Zr2RhGa (Pmmm)

Zr2RhGa was modelled from Ti2RhGa (Pmmm; itself made from TiGa by substitution) by replacing Ti by Zr.

Method
Quantum ESPRESSO relaxed the cell in PBEsol, with GBRV 1.5 ultrasoft PBEsol pseudopotentials, cutoffs of 50 Ry for the orbitals and 400 Ry for the density, and Gaussian smearing of 0.1 eV. A copy was also relaxed with the machine-learned potential PET-OMat-S.

Computing times, on virtual CPUs of a shared server
Method | k-points | One run
PBEsol (Quantum ESPRESSO) | 13×10×7 | 87 s on 4 CPUs
PET-OMat-S | n/a | under 1 s on 1 CPU
One run is the wall time to compute the 4-atom cell from scratch, at fixed geometry with those k-points, plus any analysis of its bands, orbitals and charges, which differs between methods.

A machine-learned potential finds that this structure, once disturbed, distorts and gains at least 5 meV per atom. The density of states is a broadened average over interpolated bands, and can be 20% or more from the value at the Fermi level itself. The Fermi velocity is from interpolated bands, which at times puts it 10 to 20% too low.

Structure
data_Zr2RhGa
_symmetry_space_group_name_H-M 'Pmmm'
_symmetry_Int_Tables_number 47
_cell_length_a 3.098
_cell_length_b 3.74
_cell_length_c 6.056
_cell_angle_alpha 90
_cell_angle_beta 90
_cell_angle_gamma 90
loop_
_atom_site_label
_atom_site_fract_x
_atom_site_fract_y
_atom_site_fract_z
Zr1 0.5 0.5 0.253
Ga1 0 0 0
Rh1 0 0 0.5

Properties
Property | PBEsol | PET-OMat-S
Formation energy (eV/atom) | −0.628 | −0.611
Volume per atom (Å³) | 17.55 | 18.38
Bulk modulus (GPa) | n/a | 125
Density of states at E_F (states/eV per atom) | 0.89 | n/a
Mean Fermi velocity (10⁵ m/s) | 3.6 | n/a

It has no band gap in PBEsol.

Stability
At 0 K, PET-OMat-S finds it unstable, with imaginary vibration in a supercell of 64 atoms (down to 80i cm⁻¹).